Tetragonal NdCo2GaSn from first principles

The starting structure is that of CePd2Ga2 (P4/nmm), with Ce replaced by Nd, Pd replaced by Co, and the Ga on one of its sites replaced by Sn.

VASP relaxed the atoms and the lattice in PBE, with PBE PAW potentials (Co, Ga_d, Sn_d, Nd_3), a 520 eV cutoff, Gaussian smearing of 0.1 eV and 6×6×3 k-points along the computed cell's own vectors. The spins are collinear and spin–orbit coupling is left out, so no moment has an orbital part. An atom's moment is the part within a sphere round it, so the atoms' moments needn't add up to the cell's.

Computing times, on virtual CPUs of a shared Intel Xeon server
Method | k-points | Work | Runs | Total CPU time
PBE (VASP) | 6×6×3 | 1 cell of 10 atoms, relaxed | 5 | 4 h
A total includes any relaxation, mostly from another method's geometry, and further runs for band edges, spin states, other properties or references, whose cells and meshes can differ.

The 4f electrons of Nd are frozen in the core, as in Nd³⁺, so no computed moment includes theirs. By Hund's rules the free ion has 3.27 μB, from spin and orbit together, and a crystal's field can lower that. The PBE formation energy is against the pure elements, each relaxed by the same method, and has no fitted corrections. In a test on known compounds, such values lay typically 0.05 eV per atom from measured enthalpies, and over 0.18 in one case of ten. It doesn't show whether the crystal is stable against other compounds.

The crystal is tetragonal (P4/nmm). Its 10-atom cell in POSCAR format:
NdCo2GaSn
1.0
4.3257 0 0
0 4.3257 0
0 0 9.8176
Co Ga Sn Nd
4 2 2 2
Direct
0 0 0
0.5 0.5 0
0 0.5 0.6434
0.5 0 0.3566
0 0.5 0.8849
0.5 0 0.1151
0 0 0.5
0.5 0.5 0.5
0 0.5 0.2268
0.5 0 0.7732

Spin moments in μB, without the 4f electrons of Nd, in the same order of atoms:
PBE: 0.00 0.00 0.00 0.00 0.00 0.00 0.00 0.00 0.00 0.00

Net spin moment of the 10-atom cell, without the 4f electrons of Nd: PBE gives 0.00 μB
Formation energy: PBE gives −0.318 eV/atom
Volume: PBE gives 18.37 Å³ per atom

In PBE the state given has no atom with a moment of 0.1 μB or more, and no gap or one of under 0.1 eV. Its spins started with sizes of 2.5 μB on Co. The crystal was first relaxed from a start with parallel spins, and two other patterns of signs were then tried at that geometry. Both ended with much the same moments as the first. An order that wasn't tried may lie lower. The relaxation kept the symmetry of the atoms and their starting spins. Any distortions of under 0.02 Å were then averaged out.